Computed properties of ZnNiSi2O6 (C2/c)

ZnNiSi2O6 was derived from CaNiSi2O6 (C2/c) by replacing Ca by Zn.

Structure relaxed by PBE in the program VASP. Relaxed separately: the machine-learned potential PET-OMat-S.

Computing times, on virtual CPUs of a shared server
Method | k-points | One run
PBE (VASP) | 4×4×4 | 5.1 min on 4 CPUs
PET-OMat-S | n/a | under 1 s on 1 CPU
One run is the wall time to compute the 20-atom cell from scratch, at fixed geometry with those k-points, plus any analysis of its bands, orbitals and charges, which differs between methods.

Bulk ZnNiSi2O6 was computed with parallel spins. At its relaxed geometry under PBE, one antiparallel start ends within 15 meV per magnetic atom, so the true order is left open.

data_ZnNiSi2O6
_symmetry_space_group_name_H-M 'C2/c'
_symmetry_Int_Tables_number 15
_cell_length_a 9.831
_cell_length_b 9.161
_cell_length_c 5.346
_cell_angle_alpha 90
_cell_angle_beta 111.23
_cell_angle_gamma 90
loop_
_atom_site_label
_atom_site_fract_x
_atom_site_fract_y
_atom_site_fract_z
O1 0.3566 0.0247 0.0279
O2 0.12 0.743 0.1298
O3 0.1224 0.0834 0.1466
Si1 0.3028 0.0854 0.266
Zn1 0 0.2361 0.25
Ni1 0 0.0988 0.75

Zn has 4 O at 1.95 to 2.05 Å; Si has 4 O at 1.63 to 1.65 Å; Ni has 6 O at 2.03 to 2.24 Å.

Property | PBE | PET-OMat-S
Band gap (eV) | 1.51 | n/a
Formation energy (eV/atom) | −2.065 | n/a
Spin moment per atom (μB) | 0.20 | n/a
Volume per atom (Å³) | 11.22 | 11.25
Bulk modulus (GPa) | n/a | 91

In PBE the valence edge is mainly Ni d; the conduction edge is mainly Ni d.

At 0 K, PET-OMat-S finds no imaginary vibration in a supercell of 40 atoms.